Computed properties of La3O2S (P-3m1)

La3O2S was derived from La3N2S (P-3m1) by replacing N by O.

The geometry is from r2SCAN (500 eV cutoff) under symmetry constraints. Values from the hybrid HSE06 follow a separate relaxation.

Computing times, on virtual CPUs of a shared Intel Xeon server
Method | k-points | One run
r2SCAN | 11×11×4 | 83 s on 1 CPU
r2SCAN+rVV10+SOC | 11×11×4 | 2.6 min on 1 CPU
HSE12s | 9×9×3 | 2.5 min on 2 CPUs
HSE06 | 9×9×3 | 2.4 min on 2 CPUs
One run is the wall time to compute the 6-atom cell from scratch, at fixed geometry with those k-points, plus any analysis of its bands, orbitals and charges, which differs between methods.

The formation energy's elemental references include the S8 molecule. The plasma energy is the unscreened one, from the bands' slopes on the Fermi surface, which was sampled on a fine grid of its own, and not on the k-mesh. It is not the plasmon's energy, which is shifted by transitions between bands. Among metals that have been measured, Drude fits to optical data mostly come within 10% of such values for simple and noble metals. They are up to about 40% lower for transition metals and their compounds, and lower still for strongly correlated ones. The mean over directions is a root mean square. The resistivity is only the part that phonons cause in a perfect, ordered crystal, by the Boltzmann equation with harmonic phonons and no thermal expansion. In tests, half of 74 compounds measured 1.1 to 2 times r2SCAN's value, or 1.2 to 2.1 times PBEsol's, in part from their defects. A quarter measured more, carbides often several times as much, and a few about a third less than was computed. Oxides are less sure: in IrO₂, both functionals give only about a quarter of a clean crystal's value. The mean over directions is the inverse of the mean conductivity, and is near a polycrystal's value. HSE06 tends to make a metal's bands too wide and its moments too large, so a GGA is often nearer to measurement.

The crystal is trigonal (P-3m1). Its primitive cell in extended XYZ format, in Å:
6
Lattice="3.792 0 0 -1.896 3.284 0 0 0 9.4702" pbc="T T T"
O 0 2.189 8.09
O 1.896 1.095 1.38
S 0 0 4.735
La 0 0 0
La 0 2.189 2.846
La 1.896 1.095 6.625

Formation energy (eV/atom): r2SCAN gives −2.802, HSE06 gives −2.642
Volume per atom (Å³): r2SCAN gives 19.66, HSE06 gives 19.37
Resistivity from phonons at 300 K (mean over directions), in μΩ cm: r2SCAN gives 40.7
Drude plasma energy (mean over directions), in eV: r2SCAN gives 4.07

It has no band gap in r2SCAN, and the states at the Fermi level are mainly La d. It has none in HSE12s or HSE06 either. PBEsol in a DFT program disagrees on the resistivity from phonons at 300 K (mean over directions), giving 23.2 μΩ cm.

At 0 K, r2SCAN finds no imaginary vibration in a supercell of 192 atoms.